Crystal record: CsZnInBr6 (P312)

This crystal was modelled from CsZnInCl6 (P312) by replacing Cl by Br.

How was it computed?
HSE06: hybrid DFT (our DFT code), gave the structure
r2SCAN: meta-GGA DFT (our DFT code), relaxed for itself
PET-OMAD-S: machine-learned potential, relaxed for itself
revTPSS: meta-GGA DFT (VASP), at the HSE06 geometry

Computing times, on virtual CPUs of a shared AMD EPYC server
Method | k-points | One run
HSE06 (our DFT code) | 4×4×3 | 68 s on 2 CPUs
r2SCAN (our DFT code) | 5×5×4 | 63 s on 1 CPU
revTPSS (VASP) | 5×5×4 | not given
mTASK (VASP) | 5×5×4 | not given
B1WC (VASP) | 3×3×2 | not given
PET-OMAD-S | n/a | under 1 s on 1 CPU
One run is the wall time to compute the 9-atom cell from scratch, at fixed geometry with those k-points, plus any analysis of its bands, orbitals and charges, which differs between methods. Semilocal runs correct the energies, forces and stresses of HSE06 (our DFT code) for a coarse k-mesh, and a single run's time leaves them out.

The formation energy's elemental references include the Br2 molecule.

What does the calculation predict?
Band gap (eV): HSE06 gives 3.96, r2SCAN gives 3.33, revTPSS gives 3.09
Formation energy (eV/atom): HSE06 gives −1.253, r2SCAN gives −1.365, PET-OMAD-S gives −1.180
Volume per atom (Å³): HSE06 gives 38.01, r2SCAN gives 37.54, PET-OMAD-S gives 36.22
Bulk modulus (GPa): PET-OMAD-S gives 15
Harmonic-mean electron mass (m_e): r2SCAN gives 0.675
Shear modulus (GPa): PET-OMAD-S gives 6

In HSE06 the gap is nearly direct. mTASK in the program VASP disagrees on the harmonic-mean electron mass, giving 1.922 m_e. LDA in the program VASP disagrees on the harmonic-mean electron mass, giving 0.484 m_e.

What is known of its stability?
At 0 K, HSE06 finds no imaginary vibration at the zone centre.

Where are the atoms?
The crystal is trigonal, P312 (No. 149), with a = 6.907 Å, c = 8.279 Å. Its sites are Br 6l (0.0059, 0.3731, 0.316); Zn 1d (1/3, 2/3, 1/2); In 1f (2/3, 1/3, 1/2); Cs 1a (0, 0, 0). Cs has 6 Br at 3.66 Å; Zn has 6 Br at 2.64 Å; In has 6 Br at 2.69 Å.